Relaxed structures: FeTi

One point defect at a time was put into FeTi: Ti vacancy; Fe vacancy. The perfect cell has 32 atoms. Its lattice was held, and the atoms relaxed.

A neutral Ti vacancy in FeTi (Pm-3m), 32-atom cell, relaxed in PBEsol (VASP):
{"group": "Fm-3m", "cell": {"a": 11.65}, "sites": [["Fe", "32f", 0.1243, 0.1243, 0.1243], ["Fe", "32f", 0.1268, 0.1268, 0.3732], ["Ti", "4a", 0, 0, 0], ["Ti", "8c", 0.25, 0.25, 0.25], ["Ti", "24d", 0, 0.25, 0.25], ["Ti", "24e", 0, 0, 0.2585]]}

A neutral Fe vacancy in FeTi (Pm-3m), 32-atom cell, relaxed in PBEsol (VASP):
{"group": "Fm-3m", "cell": {"a": 11.65}, "sites": [["Fe", "4b", 0, 0, 0.5], ["Fe", "8c", 0.25, 0.25, 0.25], ["Fe", "24d", 0, 0.25, 0.25], ["Fe", "24e", 0, 0, 0.2519], ["Ti", "32f", 0.1221, 0.1221, 0.1221], ["Ti", "32f", 0.1255, 0.1255, 0.3745]]}
